Relaxed structures: Be2Zn4SeTe5

One point defect at a time was put into Be2Zn4SeTe5: Be vacancy (next to 4 Te); Zn vacancy (site 3 of 4); Se-on-Te antisite (site 2 of 5). The perfect cell has 36 atoms. Its lattice was held, and the atoms relaxed.

Be2Zn4SeTe5 (Cm), relaxed in r2SCAN:
{"group": "Cm", "cell": {"a": 15.5, "b": 4.15, "c": 9.93, "beta": 105.96}, "sites": [["Be", "2a", 0.0575, 0.5, 0.1123], ["Be", "2a", 0.2207, 0, 0.4539], ["Se", "2a", 0.2351, 0.5, 0.5817], ["Te", "2a", 0.0162, 0, 0.6519], ["Te", "2a", 0.0753, 0, 0.261], ["Te", "2a", 0.1742, 0.5, 0.9877], ["Te", "2a", 0.3399, 0, 0.3333], ["Te", "2a", 0.4064, 0, 0.9398], ["Zn", "2a", 0.1204, 0.5, 0.7126], ["Zn", "2a", 0.2767, 0, 0.0627], ["Zn", "2a", 0.3825, 0.5, 0.7691], ["Zn", "2a", 0.4453, 0.5, 0.3841]]}

Be2Zn4SeTe5 (Cm), relaxed in PBEsol:
{"group": "Cm", "cell": {"a": 15.371, "b": 4.115, "c": 9.846, "beta": 105.97}, "sites": [["Be", "2a", 0.0574, 0.5, 0.1126], ["Be", "2a", 0.2204, 0, 0.4547], ["Se", "2a", 0.2352, 0.5, 0.5808], ["Te", "2a", 0.0161, 0, 0.6517], ["Te", "2a", 0.0757, 0, 0.2606], ["Te", "2a", 0.1738, 0.5, 0.9876], ["Te", "2a", 0.3396, 0, 0.3339], ["Te", "2a", 0.4066, 0, 0.9405], ["Zn", "2a", 0.1207, 0.5, 0.7124], ["Zn", "2a", 0.2766, 0, 0.063], ["Zn", "2a", 0.3824, 0.5, 0.7691], ["Zn", "2a", 0.4454, 0.5, 0.3832]]}

A neutral Be vacancy (next to 4 Te) in Be2Zn4SeTe5 (Cm), 36-atom cell, relaxed in r2SCAN:
35
Lattice="-2.7295 0 9.548 -7.75 -6.2256 0.0006 7.75 -6.2256 -0.0006" pbc="T T T"
Zn 4.115 -8.22 0.543
Zn -3.581 -6.226 0.528
Zn 4.115 -4.231 0.543
Be 0.581 -10.362 1.095
Be 0.581 -2.089 1.095
Te 0.464 -8.365 2.525
Te -7.296 -6.226 2.492
Te 0.464 -4.087 2.525
Te -3.402 -10.37 3.16
Te -3.371 -6.226 3.166
Te -3.402 -2.081 3.16
Zn -1.855 -8.32 3.653
Zn 5.842 -6.226 3.653
Zn -1.855 -4.131 3.653
Be 2.158 -8.342 4.321
Be -5.558 -6.226 4.339
Be 2.158 -4.109 4.321
Se 2.069 -6.226 5.532
Se -5.697 -8.285 5.56
Se -5.697 -4.166 5.56
Te -1.537 -8.275 6.245
Te -9.288 -6.226 6.222
Te -1.537 -4.176 6.245
Zn -0.084 -10.367 6.805
Zn -0.084 -2.084 6.805
Zn 0.005 -6.226 6.868
Zn 3.809 -6.226 7.335
Zn -3.957 -8.232 7.359
Zn -3.957 -4.22 7.359
Te -4.001 -10.365 8.964
Te -3.975 -6.226 9.008
Te -4.001 -2.086 8.964
Te -7.742 -8.316 9.44
Te -7.742 -4.135 9.44
Te -0.13 -6.226 9.467

A neutral Be vacancy (next to 4 Te) in Be2Zn4SeTe5 (Cm), 36-atom cell, relaxed in PBEsol:
35
Lattice="-2.7078 0 9.4664 -7.6855 -6.1731 0.0014 7.6855 -6.1731 -0.0014" pbc="T T T"
Zn 4.074 -8.139 0.539
Zn -3.541 -6.173 0.525
Zn 4.074 -4.207 0.539
Be 0.572 -10.274 1.095
Be 0.572 -2.072 1.095
Te 0.479 -8.252 2.465
Te -7.225 -6.173 2.465
Te 0.479 -4.094 2.465
Te -3.376 -10.279 3.14
Te -3.347 -6.173 3.143
Te -3.376 -2.067 3.14
Zn -1.823 -8.245 3.604
Zn 5.798 -6.173 3.61
Zn -1.823 -4.101 3.604
Be 2.13 -8.264 4.288
Be -5.52 -6.173 4.306
Be 2.13 -4.082 4.288
Se -5.648 -8.218 5.503
Se 2.052 -6.173 5.478
Se -5.648 -4.129 5.503
Te -1.53 -8.2 6.189
Te -9.213 -6.173 6.169
Te -1.53 -4.146 6.189
Zn -0.081 -10.275 6.746
Zn -0.081 -2.071 6.746
Zn 0.01 -6.173 6.824
Zn -3.932 -8.155 7.305
Zn 3.775 -6.173 7.274
Zn -3.932 -4.191 7.305
Te -3.969 -10.277 8.894
Te -3.969 -2.069 8.894
Te -3.903 -6.173 8.968
Te -7.683 -8.247 9.361
Te -0.193 -6.173 9.414
Te -7.683 -4.099 9.361

A neutral Zn vacancy (site 3 of 4) in Be2Zn4SeTe5 (Cm), 36-atom cell, relaxed in r2SCAN:
35
Lattice="-2.7295 0 9.548 -7.75 -6.2256 0.0006 7.75 -6.2256 -0.0006" pbc="T T T"
Zn -3.625 -6.226 0.597
Zn 4.149 -8.288 0.66
Zn 4.149 -4.163 0.66
Be 0.595 -10.446 1.126
Be 0.58 -6.226 1.095
Be 0.595 -2.005 1.126
Te 0.454 -8.317 2.494
Te -7.351 -6.226 2.546
Te 0.454 -4.135 2.494
Te -3.37 -6.226 3.179
Te 4.408 -8.151 3.256
Te 4.408 -4.3 3.256
Zn -1.919 -8.373 3.653
Zn -1.919 -4.078 3.653
Be 2.204 -8.329 4.323
Be -5.598 -6.226 4.271
Be 2.204 -4.122 4.323
Se -5.7 -8.294 5.553
Se 2.04 -6.226 5.565
Se -5.7 -4.158 5.553
Te -9.353 -6.226 5.968
Te -1.54 -8.308 6.228
Te -1.54 -4.143 6.228
Zn -0.116 -10.442 6.763
Zn -0.067 -6.226 6.808
Zn -0.116 -2.009 6.763
Zn -3.942 -8.314 7.348
Zn 3.877 -6.226 7.306
Zn -3.942 -4.137 7.348
Te -4 -10.393 8.98
Te -4.006 -6.226 8.973
Te -4 -2.058 8.98
Te -7.739 -8.3 9.423
Te 0.006 -6.226 9.445
Te -7.739 -4.151 9.423

A neutral Zn vacancy (site 3 of 4) in Be2Zn4SeTe5 (Cm), 36-atom cell, relaxed in PBEsol:
35
Lattice="-2.7078 0 9.4664 -7.6855 -6.1731 0.0014 7.6855 -6.1731 -0.0014" pbc="T T T"
Zn -3.596 -6.173 0.595
Zn 4.116 -8.221 0.665
Zn 4.116 -4.125 0.665
Be 0.587 -10.358 1.12
Be 0.573 -6.173 1.09
Be 0.587 -1.988 1.12
Te 0.46 -8.247 2.469
Te -7.315 -6.173 2.538
Te 0.46 -4.099 2.469
Te 4.39 -8.039 3.246
Te -3.349 -6.173 3.16
Te 4.39 -4.307 3.246
Zn -1.907 -8.31 3.61
Zn -1.907 -4.036 3.61
Be -5.559 -6.173 4.245
Be 2.186 -8.249 4.292
Be 2.186 -4.097 4.292
Se -5.651 -8.223 5.497
Se 2.025 -6.173 5.511
Se -5.651 -4.123 5.497
Te -9.289 -6.173 5.852
Te -1.531 -8.242 6.172
Te -1.531 -4.104 6.172
Zn -0.119 -10.368 6.703
Zn -0.067 -6.173 6.75
Zn -0.119 -1.979 6.703
Zn 3.859 -6.173 7.237
Zn -3.913 -8.244 7.286
Zn -3.913 -4.102 7.286
Te -3.963 -10.308 8.909
Te -3.97 -6.173 8.903
Te -3.963 -2.038 8.909
Te -7.683 -8.231 9.343
Te -7.683 -4.116 9.343
Te 0.002 -6.173 9.366

A neutral Se-on-Te antisite (site 2 of 5) in Be2Zn4SeTe5 (Cm), 36-atom cell, relaxed in r2SCAN:
36
Lattice="-2.7295 0 9.548 -7.75 -6.2256 0.0006 7.75 -6.2256 -0.0006" pbc="T T T"
Zn -3.636 -6.229 0.595
Zn 4.114 -4.147 0.594
Zn 4.11 -8.301 0.728
Be 0.58 -10.386 1.073
Be 0.58 -6.216 1.073
Be 0.578 -2.075 1.078
Te 0.49 -8.301 2.487
Te -7.335 -6.24 2.505
Te 0.415 -4.136 2.505
Te -3.388 -10.393 3.179
Te -3.388 -6.209 3.179
Se -3.41 -2.075 3.187
Zn -1.875 -8.301 3.661
Zn 5.768 -6.327 3.652
Zn -1.982 -4.049 3.653
Be 2.312 -8.301 4.257
Be -5.57 -6.23 4.33
Be 2.18 -4.146 4.329
Se 2.089 -6.234 5.532
Se -5.661 -4.142 5.533
Se -5.689 -8.301 5.554
Te -1.519 -8.301 6.219
Te -9.283 -6.234 6.211
Te -1.533 -4.142 6.211
Zn -0.058 -10.372 6.786
Zn -0.058 -6.229 6.786
Zn -0.077 -2.075 6.806
Zn -3.913 -8.301 7.339
Zn 3.831 -6.233 7.358
Zn -3.919 -4.143 7.359
Te -4.016 -10.373 8.972
Te -4.016 -6.229 8.972
Te -4.045 -2.075 9.011
Te -7.754 -8.301 9.433
Te 0.012 -6.236 9.44
Te -7.738 -4.14 9.441

A neutral Se-on-Te antisite (site 2 of 5) in Be2Zn4SeTe5 (Cm), 36-atom cell, relaxed in PBEsol:
36
Lattice="-2.7078 0 9.4664 -7.6855 -6.1731 0.0014 7.6855 -6.1731 -0.0014" pbc="T T T"
Zn -3.608 -6.175 0.594
Zn 4.078 -4.113 0.592
Zn 4.074 -8.231 0.725
Be 0.574 -10.299 1.067
Be 0.574 -6.162 1.067
Be 0.572 -2.058 1.07
Te 0.494 -8.231 2.46
Te -7.267 -6.187 2.481
Te 0.418 -4.102 2.48
Te -3.365 -10.304 3.159
Te -3.365 -6.157 3.159
Se -3.385 -2.058 3.164
Zn -1.855 -8.231 3.621
Zn 5.722 -6.275 3.613
Zn -1.963 -4.014 3.614
Be 2.285 -8.231 4.229
Be -5.532 -6.177 4.299
Be 2.153 -4.111 4.298
Se -5.64 -8.231 5.499
Se 2.075 -6.183 5.476
Se -5.611 -4.106 5.477
Te -1.509 -8.231 6.165
Te -9.206 -6.18 6.158
Te -1.521 -4.109 6.156
Zn -0.053 -10.284 6.726
Zn -0.053 -6.178 6.726
Zn -0.073 -2.058 6.746
Zn -3.884 -8.231 7.277
Zn 3.798 -6.181 7.295
Zn -3.888 -4.108 7.297
Te -3.981 -10.285 8.902
Te -3.981 -6.176 8.902
Te -4.01 -2.058 8.939
Te -7.695 -8.231 9.352
Te 0.006 -6.185 9.357
Te -7.679 -4.104 9.358
